Relaxed structures: C5H6O2

Hydrostatic pressure was applied to C5H6O2. The atoms and the lattice relaxed at each pressure.

C5H6O2 (P21/c), relaxed in r2SCAN+D3(BJ) (our DFT code) (doubtful: two programs disagree under rVV10):
{"group": "P2_1/c", "cell": {"a": 8.854, "b": 10.703, "c": 11.217, "beta": 123.51}, "sites": [["C", "4e", 0.0568, 0.7038, 0.0254], ["C", "4e", 0.0596, 0.657, 0.5313], ["C", "4e", 0.1469, 0.6586, 0.9691], ["C", "4e", 0.1594, 0.6172, 0.4608], ["C", "4e", 0.2189, 0.7378, 0.4302], ["C", "4e", 0.2718, 0.2429, 0.3525], ["C", "4e", 0.3319, 0.1372, 0.8156], ["C", "4e", 0.3436, 0.1385, 0.3074], ["C", "4e", 0.4262, 0.1805, 0.7463], ["C", "4e", 0.433, 0.1934, 0.2427], ["H", "4e", 0.0098, 0.1454, 0.4383], ["H", "4e", 0.0717, 0.5669, 0.3602], ["H", "4e", 0.0775, 0.1186, 0.0238], ["H", "4e", 0.1246, 0.2351, 0.295], ["H", "4e", 0.1307, 0.624, 0.6419], ["H", "4e", 0.2181, 0.0761, 0.7435], ["H", "4e", 0.2395, 0.529, 0.9043], ["H", "4e", 0.2752, 0.5564, 0.5287], ["H", "4e", 0.3247, 0.2339, 0.4659], ["H", "4e", 0.4221, 0.6634, 0.334], ["H", "4e", 0.4226, 0.0814, 0.9109], ["H", "4e", 0.4835, 0.1158, 0.7072], ["O", "4e", 0.1697, 0.539, 0.9494], ["O", "4e", 0.3098, 0.7484, 0.8786], ["O", "4e", 0.3314, 0.0256, 0.3208], ["O", "4e", 0.4963, 0.6165, 0.3079]]}

C5H6O2 (P21/c), relaxed in rVV10 (our DFT code) (doubtful: two programs disagree under rVV10):
{"group": "P2_1/c", "cell": {"a": 8.853, "b": 10.718, "c": 11.292, "beta": 123.63}, "sites": [["C", "4e", 0.0561, 0.7026, 0.028], ["C", "4e", 0.0592, 0.6575, 0.5345], ["C", "4e", 0.1451, 0.6578, 0.9701], ["C", "4e", 0.1586, 0.617, 0.4632], ["C", "4e", 0.217, 0.7381, 0.431], ["C", "4e", 0.2707, 0.2437, 0.3526], ["C", "4e", 0.3287, 0.1355, 0.8138], ["C", "4e", 0.3429, 0.1389, 0.3072], ["C", "4e", 0.4231, 0.1789, 0.7441], ["C", "4e", 0.4311, 0.1942, 0.2414], ["H", "4e", 0.0104, 0.1435, 0.4356], ["H", "4e", 0.0692, 0.5659, 0.3629], ["H", "4e", 0.0789, 0.1189, 0.0198], ["H", "4e", 0.1225, 0.2355, 0.2964], ["H", "4e", 0.1323, 0.6248, 0.6454], ["H", "4e", 0.2131, 0.0746, 0.7418], ["H", "4e", 0.2378, 0.527, 0.904], ["H", "4e", 0.2759, 0.5562, 0.5311], ["H", "4e", 0.326, 0.2352, 0.4665], ["H", "4e", 0.4204, 0.0789, 0.9088], ["H", "4e", 0.4214, 0.6638, 0.3351], ["H", "4e", 0.4799, 0.1138, 0.7044], ["O", "4e", 0.1667, 0.537, 0.9491], ["O", "4e", 0.3069, 0.748, 0.8777], ["O", "4e", 0.3317, 0.0249, 0.3214], ["O", "4e", 0.4973, 0.6165, 0.3094]]}

C5H6O2 (P21/c), relaxed in BEEF-vdW (VASP):
{"group": "P2_1/c", "cell": {"a": 9.196, "b": 11.023, "c": 11.643, "beta": 120.68}, "sites": [["C", "4e", 0.0651, 0.701, 0.0291], ["C", "4e", 0.0662, 0.6631, 0.5344], ["C", "4e", 0.1515, 0.6575, 0.9722], ["C", "4e", 0.1638, 0.6237, 0.4653], ["C", "4e", 0.2212, 0.7413, 0.4334], ["C", "4e", 0.267, 0.2459, 0.3464], ["C", "4e", 0.3238, 0.1368, 0.8085], ["C", "4e", 0.3382, 0.1437, 0.3026], ["C", "4e", 0.4179, 0.1793, 0.7419], ["C", "4e", 0.426, 0.1979, 0.2393], ["H", "4e", 0.0017, 0.6443, 0.066], ["H", "4e", 0.0626, 0.1266, 0.0154], ["H", "4e", 0.084, 0.5742, 0.372], ["H", "4e", 0.129, 0.6307, 0.6377], ["H", "4e", 0.1294, 0.2377, 0.2957], ["H", "4e", 0.2173, 0.0784, 0.7417], ["H", "4e", 0.238, 0.5293, 0.9071], ["H", "4e", 0.2719, 0.5653, 0.5278], ["H", "4e", 0.3143, 0.2379, 0.4532], ["H", "4e", 0.4054, 0.0816, 0.8965], ["H", "4e", 0.4309, 0.6689, 0.3354], ["H", "4e", 0.4734, 0.1166, 0.7034], ["O", "4e", 0.173, 0.5397, 0.953], ["O", "4e", 0.3106, 0.7462, 0.8825], ["O", "4e", 0.3255, 0.0333, 0.3161], ["O", "4e", 0.4981, 0.1231, 0.1904]]}

C5H6O2 (P21/c), at 1.5 GPa, relaxed in r2SCAN+D3(BJ) (our DFT code) (doubtful: two programs disagree under rVV10):
{"group": "P2_1/c", "cell": {"a": 8.591, "b": 10.468, "c": 10.913, "beta": 124.48}, "sites": [["C", "4e", 0.0604, 0.6514, 0.5374], ["C", "4e", 0.0604, 0.7066, 0.0376], ["C", "4e", 0.1519, 0.6575, 0.9807], ["C", "4e", 0.1611, 0.6142, 0.4631], ["C", "4e", 0.2236, 0.7388, 0.4366], ["C", "4e", 0.2592, 0.246, 0.8495], ["C", "4e", 0.3197, 0.1248, 0.8088], ["C", "4e", 0.3382, 0.1464, 0.3098], ["C", "4e", 0.4152, 0.1709, 0.7377], ["C", "4e", 0.425, 0.2, 0.239], ["H", "4e", 0.0063, 0.1485, 0.4227], ["H", "4e", 0.0677, 0.5656, 0.3567], ["H", "4e", 0.0832, 0.1137, 0.0217], ["H", "4e", 0.106, 0.245, 0.2859], ["H", "4e", 0.1353, 0.6138, 0.6505], ["H", "4e", 0.2016, 0.062, 0.7333], ["H", "4e", 0.2468, 0.522, 0.9175], ["H", "4e", 0.2811, 0.5506, 0.5313], ["H", "4e", 0.3102, 0.248, 0.4661], ["H", "4e", 0.4161, 0.0676, 0.9075], ["H", "4e", 0.4251, 0.6661, 0.3376], ["H", "4e", 0.472, 0.1062, 0.6951], ["O", "4e", 0.1762, 0.5347, 0.9646], ["O", "4e", 0.3157, 0.7441, 0.8832], ["O", "4e", 0.3338, 0.0315, 0.3311], ["O", "4e", 0.4974, 0.1192, 0.1892]]}

C5H6O2 (P21/c), at 1.5 GPa, relaxed in rVV10 (VASP) (doubtful: two programs disagree under rVV10):
{"group": "P2_1/c", "cell": {"a": 8.598, "b": 10.464, "c": 10.966, "beta": 124.77}, "sites": [["C", "4e", 0.0605, 0.6509, 0.5401], ["C", "4e", 0.0607, 0.706, 0.0404], ["C", "4e", 0.151, 0.6569, 0.982], ["C", "4e", 0.1604, 0.6132, 0.4647], ["C", "4e", 0.2219, 0.7389, 0.4373], ["C", "4e", 0.2572, 0.2438, 0.8496], ["C", "4e", 0.3165, 0.1214, 0.8077], ["C", "4e", 0.337, 0.1483, 0.3097], ["C", "4e", 0.4116, 0.1678, 0.7358], ["C", "4e", 0.4225, 0.2022, 0.2381], ["H", "4e", 0.0057, 0.1474, 0.4196], ["H", "4e", 0.0652, 0.5641, 0.3578], ["H", "4e", 0.0845, 0.1132, 0.0192], ["H", "4e", 0.1027, 0.2468, 0.2865], ["H", "4e", 0.1374, 0.613, 0.6539], ["H", "4e", 0.1964, 0.0585, 0.7321], ["H", "4e", 0.2456, 0.5191, 0.9174], ["H", "4e", 0.2819, 0.5493, 0.5332], ["H", "4e", 0.3106, 0.2493, 0.967], ["H", "4e", 0.4146, 0.0638, 0.9068], ["H", "4e", 0.4245, 0.6674, 0.3384], ["H", "4e", 0.4678, 0.1025, 0.6927], ["O", "4e", 0.1736, 0.5322, 0.9644], ["O", "4e", 0.3136, 0.7437, 0.8821], ["O", "4e", 0.3343, 0.0315, 0.3322], ["O", "4e", 0.4958, 0.1203, 0.1878]]}

C5H6O2 (P21/c), at 1.5 GPa, relaxed in BEEF-vdW (VASP):
{"group": "P2_1/c", "cell": {"a": 8.885, "b": 10.744, "c": 11.326, "beta": 122.64}, "sites": [["C", "4e", 0.0656, 0.6563, 0.5385], ["C", "4e", 0.0659, 0.7044, 0.0375], ["C", "4e", 0.1539, 0.6573, 0.9803], ["C", "4e", 0.1635, 0.6188, 0.4655], ["C", "4e", 0.2238, 0.7408, 0.4375], ["C", "4e", 0.2586, 0.2449, 0.8466], ["C", "4e", 0.3164, 0.1257, 0.8062], ["C", "4e", 0.3363, 0.1497, 0.3074], ["C", "4e", 0.4101, 0.1707, 0.7368], ["C", "4e", 0.4214, 0.2032, 0.2387], ["H", "4e", 0.0023, 0.6477, 0.0771], ["H", "4e", 0.0708, 0.1201, 0.0159], ["H", "4e", 0.0759, 0.5709, 0.3657], ["H", "4e", 0.1135, 0.2457, 0.2885], ["H", "4e", 0.1347, 0.6203, 0.6455], ["H", "4e", 0.2038, 0.0653, 0.7357], ["H", "4e", 0.2434, 0.5233, 0.9175], ["H", "4e", 0.2771, 0.5574, 0.5293], ["H", "4e", 0.3063, 0.2497, 0.4574], ["H", "4e", 0.4061, 0.0696, 0.8987], ["H", "4e", 0.4318, 0.6708, 0.3369], ["H", "4e", 0.4639, 0.1075, 0.6944], ["O", "4e", 0.1759, 0.536, 0.9635], ["O", "4e", 0.3145, 0.7439, 0.8852], ["O", "4e", 0.3305, 0.0369, 0.3278], ["O", "4e", 0.4947, 0.1249, 0.1901]]}

C5H6O2 (P21/c), at 1.5 GPa, relaxed in HSE06+D3(BJ) (our DFT code):
{"group": "P2_1/c", "cell": {"a": 8.651, "b": 10.48, "c": 11.046, "beta": 124.0}, "sites": [["C", "4e", 0.061, 0.7046, 0.0352], ["C", "4e", 0.0621, 0.6536, 0.5373], ["C", "4e", 0.1503, 0.6566, 0.9776], ["C", "4e", 0.1618, 0.6155, 0.4643], ["C", "4e", 0.2224, 0.739, 0.4355], ["C", "4e", 0.2602, 0.247, 0.8487], ["C", "4e", 0.3191, 0.1259, 0.8088], ["C", "4e", 0.3374, 0.1463, 0.3078], ["C", "4e", 0.4138, 0.171, 0.7382], ["C", "4e", 0.4238, 0.2009, 0.238], ["H", "4e", 0.0055, 0.1462, 0.426], ["H", "4e", 0.0699, 0.5662, 0.3605], ["H", "4e", 0.0793, 0.1157, 0.0197], ["H", "4e", 0.109, 0.2437, 0.2873], ["H", "4e", 0.1363, 0.6175, 0.649], ["H", "4e", 0.2019, 0.0637, 0.7354], ["H", "4e", 0.243, 0.5222, 0.9132], ["H", "4e", 0.2808, 0.5528, 0.5317], ["H", "4e", 0.3115, 0.2464, 0.4636], ["H", "4e", 0.4142, 0.0689, 0.9054], ["H", "4e", 0.4267, 0.668, 0.3376], ["H", "4e", 0.4695, 0.1058, 0.6958], ["O", "4e", 0.1729, 0.5345, 0.9592], ["O", "4e", 0.313, 0.7453, 0.8825], ["O", "4e", 0.3316, 0.0321, 0.3273], ["O", "4e", 0.4954, 0.1217, 0.1876]]}

C5H6O2 (P21/c), at 3 GPa, relaxed in rVV10 (our DFT code):
{"group": "P2_1/c", "cell": {"a": 8.478, "b": 10.38, "c": 10.842, "beta": 125.17}, "sites": [["C", "4e", 0.0609, 0.6485, 0.5417], ["C", "4e", 0.0613, 0.7076, 0.0443], ["C", "4e", 0.1519, 0.6566, 0.9854], ["C", "4e", 0.1609, 0.6124, 0.4643], ["C", "4e", 0.2236, 0.7397, 0.439], ["C", "4e", 0.2531, 0.2408, 0.8489], ["C", "4e", 0.3141, 0.1182, 0.8067], ["C", "4e", 0.3357, 0.1501, 0.3111], ["C", "4e", 0.4098, 0.1657, 0.7342], ["C", "4e", 0.4209, 0.2033, 0.2377], ["H", "4e", 0.0047, 0.1495, 0.4137], ["H", "4e", 0.0627, 0.5642, 0.3548], ["H", "4e", 0.0868, 0.1107, 0.0186], ["H", "4e", 0.0957, 0.2497, 0.283], ["H", "4e", 0.1406, 0.6088, 0.6567], ["H", "4e", 0.1923, 0.0543, 0.7299], ["H", "4e", 0.2476, 0.5171, 0.9221], ["H", "4e", 0.2842, 0.5473, 0.5326], ["H", "4e", 0.3054, 0.2456, 0.9675], ["H", "4e", 0.4149, 0.0604, 0.9077], ["H", "4e", 0.4246, 0.6675, 0.3386], ["H", "4e", 0.4669, 0.1004, 0.6904], ["O", "4e", 0.1744, 0.531, 0.9693], ["O", "4e", 0.316, 0.7414, 0.8837], ["O", "4e", 0.3361, 0.0331, 0.3364], ["O", "4e", 0.4947, 0.1201, 0.1879]]}

C5H6O2 (P21/c), at 3 GPa, relaxed in BEEF-vdW (VASP):
{"group": "P2_1/c", "cell": {"a": 8.694, "b": 10.591, "c": 11.078, "beta": 123.72}, "sites": [["C", "4e", 0.0628, 0.6527, 0.5394], ["C", "4e", 0.0645, 0.7064, 0.0414], ["C", "4e", 0.153, 0.6574, 0.9831], ["C", "4e", 0.1616, 0.6162, 0.4644], ["C", "4e", 0.2233, 0.7404, 0.438], ["C", "4e", 0.2546, 0.2414, 0.8471], ["C", "4e", 0.3149, 0.1213, 0.8064], ["C", "4e", 0.3355, 0.1515, 0.3098], ["C", "4e", 0.4095, 0.1678, 0.7357], ["C", "4e", 0.4208, 0.2045, 0.2388], ["H", "4e", 0.001, 0.6498, 0.0831], ["H", "4e", 0.0699, 0.5687, 0.3604], ["H", "4e", 0.0785, 0.1167, 0.0182], ["H", "4e", 0.1045, 0.2495, 0.284], ["H", "4e", 0.1353, 0.6145, 0.6493], ["H", "4e", 0.1995, 0.0591, 0.7334], ["H", "4e", 0.245, 0.5203, 0.9213], ["H", "4e", 0.2789, 0.5535, 0.5299], ["H", "4e", 0.3019, 0.2462, 0.9607], ["H", "4e", 0.4097, 0.0654, 0.9028], ["H", "4e", 0.4292, 0.67, 0.3368], ["H", "4e", 0.4643, 0.1044, 0.6922], ["O", "4e", 0.1755, 0.5342, 0.9676], ["O", "4e", 0.3149, 0.7426, 0.8843], ["O", "4e", 0.3326, 0.0373, 0.333], ["O", "4e", 0.4945, 0.124, 0.1898]]}

C5H6O2 (P21/c), at 3 GPa, relaxed in HSE06+D3(BJ) (our DFT code):
{"group": "P2_1/c", "cell": {"a": 8.487, "b": 10.342, "c": 10.828, "beta": 124.76}, "sites": [["C", "4e", 0.0602, 0.7067, 0.0397], ["C", "4e", 0.0603, 0.6501, 0.5391], ["C", "4e", 0.1506, 0.6566, 0.9817], ["C", "4e", 0.1604, 0.6131, 0.4636], ["C", "4e", 0.2226, 0.739, 0.4369], ["C", "4e", 0.2559, 0.2427, 0.8493], ["C", "4e", 0.3165, 0.1207, 0.8082], ["C", "4e", 0.3363, 0.1489, 0.3102], ["C", "4e", 0.4117, 0.1674, 0.7362], ["C", "4e", 0.4223, 0.2028, 0.2378], ["H", "4e", 0.0065, 0.1483, 0.4197], ["H", "4e", 0.065, 0.5645, 0.3559], ["H", "4e", 0.0853, 0.1123, 0.0207], ["H", "4e", 0.1006, 0.2478, 0.284], ["H", "4e", 0.1377, 0.612, 0.6532], ["H", "4e", 0.1965, 0.0572, 0.7324], ["H", "4e", 0.2452, 0.5195, 0.918], ["H", "4e", 0.2825, 0.549, 0.5319], ["H", "4e", 0.307, 0.2486, 0.9666], ["H", "4e", 0.4156, 0.0635, 0.908], ["H", "4e", 0.4256, 0.6678, 0.338], ["H", "4e", 0.4681, 0.1019, 0.6926], ["O", "4e", 0.1734, 0.5328, 0.9644], ["O", "4e", 0.314, 0.7438, 0.8826], ["O", "4e", 0.3337, 0.0334, 0.3329], ["O", "4e", 0.4943, 0.1213, 0.1873]]}

C5H6O2 (P21/c), at 4.5 GPa, relaxed in r2SCAN+D3(BJ) (our DFT code):
{"group": "P2_1/c", "cell": {"a": 8.327, "b": 10.266, "c": 10.588, "beta": 125.48}, "sites": [["C", "4e", 0.0569, 0.6465, 0.5396], ["C", "4e", 0.0589, 0.7092, 0.0448], ["C", "4e", 0.1512, 0.6569, 0.9864], ["C", "4e", 0.1587, 0.6115, 0.4615], ["C", "4e", 0.2238, 0.7396, 0.4385], ["C", "4e", 0.2525, 0.2389, 0.85], ["C", "4e", 0.3165, 0.1168, 0.8079], ["C", "4e", 0.3361, 0.1509, 0.3133], ["C", "4e", 0.4128, 0.1656, 0.7346], ["C", "4e", 0.4229, 0.2031, 0.2385], ["H", "4e", 0.007, 0.1516, 0.4116], ["H", "4e", 0.0595, 0.5643, 0.3489], ["H", "4e", 0.0927, 0.2474, 0.78], ["H", "4e", 0.0932, 0.1091, 0.0237], ["H", "4e", 0.1366, 0.6052, 0.656], ["H", "4e", 0.1946, 0.0516, 0.7294], ["H", "4e", 0.2491, 0.5163, 0.9248], ["H", "4e", 0.2832, 0.5457, 0.5307], ["H", "4e", 0.3023, 0.2436, 0.97], ["H", "4e", 0.4198, 0.0601, 0.9117], ["H", "4e", 0.4231, 0.6662, 0.3387], ["H", "4e", 0.4713, 0.1009, 0.6901], ["O", "4e", 0.175, 0.5313, 0.9721], ["O", "4e", 0.3181, 0.7407, 0.8838], ["O", "4e", 0.3367, 0.034, 0.3395], ["O", "4e", 0.496, 0.1188, 0.1887]]}

C5H6O2 (P21/c), at 4.5 GPa, relaxed in rVV10 (our DFT code):
{"group": "P2_1/c", "cell": {"a": 8.37, "b": 10.296, "c": 10.696, "beta": 125.54}, "sites": [["C", "4e", 0.0591, 0.6466, 0.542], ["C", "4e", 0.0607, 0.7087, 0.0469], ["C", "4e", 0.1513, 0.6562, 0.9872], ["C", "4e", 0.1596, 0.6114, 0.463], ["C", "4e", 0.2233, 0.7401, 0.439], ["C", "4e", 0.2509, 0.2383, 0.8495], ["C", "4e", 0.3132, 0.1153, 0.8066], ["C", "4e", 0.3351, 0.1516, 0.3126], ["C", "4e", 0.4093, 0.1637, 0.7331], ["C", "4e", 0.4205, 0.2043, 0.2375], ["H", "4e", 0.0048, 0.1507, 0.4094], ["H", "4e", 0.0596, 0.5636, 0.3511], ["H", "4e", 0.0909, 0.2474, 0.7811], ["H", "4e", 0.0914, 0.1092, 0.0204], ["H", "4e", 0.1401, 0.6055, 0.6584], ["H", "4e", 0.19, 0.0503, 0.7286], ["H", "4e", 0.2483, 0.5148, 0.9243], ["H", "4e", 0.2848, 0.5455, 0.532], ["H", "4e", 0.3027, 0.2426, 0.9695], ["H", "4e", 0.4169, 0.0578, 0.9098], ["H", "4e", 0.4233, 0.6673, 0.3391], ["H", "4e", 0.4674, 0.0986, 0.6886], ["O", "4e", 0.1732, 0.5296, 0.9714], ["O", "4e", 0.3167, 0.7398, 0.8831], ["O", "4e", 0.3374, 0.0338, 0.3397], ["O", "4e", 0.4946, 0.1196, 0.1878]]}

C5H6O2 (P21/c), at 4.5 GPa, relaxed in BEEF-vdW (VASP):
{"group": "P2_1/c", "cell": {"a": 8.55, "b": 10.478, "c": 10.894, "beta": 124.5}, "sites": [["C", "4e", 0.0604, 0.6499, 0.5399], ["C", "4e", 0.0621, 0.7079, 0.0433], ["C", "4e", 0.1517, 0.6574, 0.9847], ["C", "4e", 0.1602, 0.6143, 0.4635], ["C", "4e", 0.223, 0.7402, 0.4384], ["C", "4e", 0.2527, 0.2393, 0.848], ["C", "4e", 0.3146, 0.1184, 0.8069], ["C", "4e", 0.3352, 0.1524, 0.3113], ["C", "4e", 0.4097, 0.1659, 0.7351], ["C", "4e", 0.4208, 0.205, 0.2387], ["H", "4e", 0.002, 0.1513, 0.4141], ["H", "4e", 0.0655, 0.5671, 0.3562], ["H", "4e", 0.0844, 0.1136, 0.0201], ["H", "4e", 0.0989, 0.2482, 0.7819], ["H", "4e", 0.1359, 0.6107, 0.6522], ["H", "4e", 0.1968, 0.0551, 0.732], ["H", "4e", 0.2451, 0.5183, 0.9231], ["H", "4e", 0.2804, 0.5507, 0.5304], ["H", "4e", 0.3008, 0.2438, 0.9638], ["H", "4e", 0.4131, 0.0627, 0.9061], ["H", "4e", 0.4272, 0.6691, 0.3374], ["H", "4e", 0.4656, 0.1024, 0.6909], ["O", "4e", 0.1735, 0.533, 0.9692], ["O", "4e", 0.3156, 0.7415, 0.8841], ["O", "4e", 0.3339, 0.037, 0.3362], ["O", "4e", 0.4946, 0.1229, 0.1894]]}

C5H6O2 (P21/c), at 4.5 GPa, relaxed in HSE06+D3(BJ) (our DFT code):
{"group": "P2_1/c", "cell": {"a": 8.366, "b": 10.248, "c": 10.667, "beta": 125.29}, "sites": [["C", "4e", 0.0588, 0.6476, 0.5399], ["C", "4e", 0.0595, 0.708, 0.043], ["C", "4e", 0.1505, 0.6564, 0.9846], ["C", "4e", 0.1594, 0.6118, 0.4629], ["C", "4e", 0.2228, 0.7393, 0.4379], ["C", "4e", 0.2537, 0.24, 0.8499], ["C", "4e", 0.3158, 0.1175, 0.8084], ["C", "4e", 0.336, 0.1504, 0.312], ["C", "4e", 0.4112, 0.1652, 0.7351], ["C", "4e", 0.4218, 0.2038, 0.2376], ["H", "4e", 0.0069, 0.1498, 0.4147], ["H", "4e", 0.0612, 0.5638, 0.3521], ["H", "4e", 0.09, 0.1101, 0.022], ["H", "4e", 0.0953, 0.2493, 0.7817], ["H", "4e", 0.1383, 0.6077, 0.6558], ["H", "4e", 0.194, 0.0528, 0.731], ["H", "4e", 0.2466, 0.5172, 0.9216], ["H", "4e", 0.2837, 0.5467, 0.532], ["H", "4e", 0.3044, 0.2453, 0.9691], ["H", "4e", 0.418, 0.0604, 0.9107], ["H", "4e", 0.4242, 0.6673, 0.3387], ["H", "4e", 0.4685, 0.0997, 0.6907], ["O", "4e", 0.1734, 0.5314, 0.9683], ["O", "4e", 0.315, 0.742, 0.8828], ["O", "4e", 0.3353, 0.034, 0.3368], ["O", "4e", 0.4943, 0.1207, 0.1871]]}
